Computed properties of Pt5Al7 (Amm2)

Pt5Al7 was built from Ag5Al7 (Amm2) by replacing Ag by Pt.

Structure relaxed by PBEsol in a DFT program. Also run on that structure: the hybrid HSE12. Relaxed separately: the hybrid HSE06 and the machine-learned potential MACE-MPA-0.

Computing times, on virtual CPUs of a shared AMD EPYC server
Method | k-points | One run
PBEsol | 8×6×6 | 1.8 min on 1 CPU
r2SCAN | 8×6×6 | 81 s on 1 CPU
HSE12 | 8×6×6 | 1.9 min on 8 CPUs
HSE06 | 8×6×6 | 2.4 min on 8 CPUs
MACE-MPA-0 | n/a | under 1 s on 1 CPU
One run is the wall time to compute the 12-atom cell from scratch, at fixed geometry with those k-points, plus any analysis of its bands, orbitals and charges, which differs between methods.

HSE06 tends to make a metal's bands too wide and its moments too large, so a GGA is often nearer to measurement. HSE12 tends to make a metal's bands too wide and its moments too large, so a GGA is often nearer to measurement. HSE12 is a refit of the screened hybrid HSE06, with more exact exchange. The density of states is a broadened average over interpolated bands, and can be 20% or more from the value at the Fermi level itself.

{"space_group": "Amm2 (No. 38)", "abc_angstrom": [3.828, 5.712, 16.392], "angles": [90, 90, 90], "sites": [["Al", "2a", 0, 0, 0.6593], ["Al", "2a", 0, 0, 0.3336], ["Al", "2a", 0, 0, 0.1552], ["Al", "4e", 0.5, 0.2498, 0.2571], ["Al", "4e", 0.5, 0.2607, 0.4343], ["Pt", "2a", 0, 0, 0.9958], ["Pt", "2a", 0, 0, 0.8206], ["Pt", "2a", 0, 0, 0.4866], ["Pt", "4e", 0.5, 0.2519, 0.1025]]}

At 0 K, MACE-MPA-0 finds it unstable against strain.

Property | PBEsol | HSE06 | MACE-MPA-0 | HSE12
Formation energy (eV/atom) | −0.730 | −0.867 | −0.745 | n/a
Volume per atom (Å³) | 14.93 | 15.04 | 15.34 | n/a
Density of states within 0.4 eV of E_F (states/eV per atom) | 0.34 | 0.28 | n/a | 0.26

It has no band gap in PBEsol. It has none in HSE12 or HSE06 either.